Relaxed structures: Pb2SnTiO6

In Pb2SnTiO6 at 9 GPa, every Ti atom was replaced by Zr, Nb or Ru. Each began in the structure of Pb2SnTiO6, and the atoms and the lattice relaxed at 9 GPa within its symmetry.

Pb2SnZrO6 (P4/mmm), at 9 GPa, relaxed in PBEsol (VASP):
{"group": "P4/mmm", "cell": {"a": 4.057, "c": 8.038}, "sites": [["O", "2e", 0, 0.5, 0.5], ["O", "2f", 0, 0.5, 0], ["O", "2h", 0.5, 0.5, 0.2531], ["Pb", "2g", 0, 0, 0.2533], ["Sn", "1d", 0.5, 0.5, 0.5], ["Zr", "1c", 0.5, 0.5, 0]]}

Pb2SnNbO6 (P4/mmm), at 9 GPa, relaxed in PBEsol (VASP):
{"group": "P4/mmm", "cell": {"a": 4.006, "c": 7.992}, "sites": [["Nb", "1c", 0.5, 0.5, 0], ["O", "2e", 0, 0.5, 0.5], ["O", "2f", 0, 0.5, 0], ["O", "2h", 0.5, 0.5, 0.2455], ["Pb", "2g", 0, 0, 0.2525], ["Sn", "1d", 0.5, 0.5, 0.5]]}

Pb2SnRuO6 (P4/mmm), at 9 GPa, spin-polarized, relaxed in PBEsol (VASP):
{"group": "P4/mmm", "cell": {"a": 3.91, "c": 8.021}, "sites": [["O", "2e", 0, 0.5, 0.5], ["O", "2f", 0, 0.5, 0], ["O", "2h", 0.5, 0.5, 0.2454], ["Pb", "2g", 0, 0, 0.2438], ["Ru", "1c", 0.5, 0.5, 0], ["Sn", "1d", 0.5, 0.5, 0.5]]}
